Relaxed structures: HfNb3O8

One point defect at a time was put into HfNb3O8: O vacancy (site 2 of 4); Nb vacancy (site 2 of 2); Nb interstitial. The perfect cell has 36 atoms. Its lattice was held, and the atoms relaxed.

A neutral Nb vacancy (site 2 of 2) in HfNb3O8 (R-3m), 36-atom cell, relaxed in PBEsol:
{"group": "C2/m", "cell": {"a": 6.209, "b": 10.753, "c": 11.19, "beta": 100.66}, "sites": [["Hf", "2a", 0, 0, 0], ["Hf", "4g", 0, 0.333, 0], ["Nb", "4h", 0, 0.1665, 0.5], ["Nb", "4i", 0.2424, 0.5, 0.2603], ["Nb", "8j", 0.2402, 0.3391, 0.7406], ["O", "4i", 0.065, 0, 0.1967], ["O", "4i", 0.0669, 0.5, 0.704], ["O", "4i", 0.1636, 0, 0.566], ["O", "4i", 0.1873, 0.5, 0.0648], ["O", "8j", 0.0657, 0.1659, 0.6962], ["O", "8j", 0.0663, 0.3316, 0.1968], ["O", "8j", 0.1884, 0.1662, 0.0636], ["O", "8j", 0.2025, 0.3197, 0.5675]]}
